TaCo6In (P63/mmc)

The starting structure is that of TaNi6Al (P63/mmc), with Ni replaced by Co, and Al replaced by In.

VASP relaxed the atoms and the lattice in PBE, with PBE PAW potentials (Co, In_d, Ta_pv), a 520 eV cutoff, Gaussian smearing of 0.1 eV and 6×6×3 k-points along the computed cell's own vectors. The spins are collinear and spin–orbit coupling is left out, so no moment has an orbital part. An atom's moment is the part within a sphere round it, so the atoms' moments needn't add up to the cell's. In a test, such moments on V to Ni lay typically 0.2 to 0.4 μB from measured ordered moments. In a test, a search of spin orders like the one below ended with antiparallel spins for three in four known antiferromagnets, and with parallel ones for seven in eight ferromagnets.

Computing times, on virtual CPUs of a shared server
Method | k-points | Work | Runs | Total CPU time
PBE (VASP) | 6×6×3 | 1 cell of 16 atoms, relaxed | 4 | 3.9 h
A total includes any relaxation, mostly from another method's geometry, and further runs for band edges, spin states, other properties or references, whose cells and meshes can differ.

The PBE formation energy is against the pure elements, each relaxed by the same method, and has no fitted corrections. In a test on known compounds, such values lay typically 0.05 eV per atom from measured enthalpies, and over 0.18 in one case of ten.

The crystal is hexagonal, P63/mmc (No. 194), with a = 5.237 Å, c = 8.489 Å. These and the sites are of the conventional cell, and the computed one has 16 atoms.

Element | Site | Position | Spin moment in PBE (μB)
Co | 6h | 0.1748, 0.3495, 1/4 | 0.99
Co | 6g | 0, 1/2, 0 | 1.17
In | 2d | 2/3, 1/3, 1/4 | −0.06
Ta | 2a | 0, 0, 0 | −0.36

Net spin moment of the 16-atom cell: PBE gives 11.73 μB
Formation energy: PBE gives 0.060 eV/atom
Volume: PBE gives 12.60 Å³ per atom

In PBE the state given has antiparallel spins that don't cancel, and no gap or one of under 0.1 eV. Its spins started with sizes of 2.5 μB on Co. The crystal was first relaxed from a start with parallel spins, and two other patterns of signs were then tried at that geometry. The first state is the one given. The nearest other had antiparallel spins that don't cancel, with a net moment of 0.10 μB for this cell, and lay 53 meV per atom of Co above it. An order that wasn't tried may lie lower. The relaxation kept the symmetry of the atoms and their starting spins. Any distortions of under 0.02 Å were then averaged out.

As the formation energy is positive, the crystal is unstable against its elements in this method.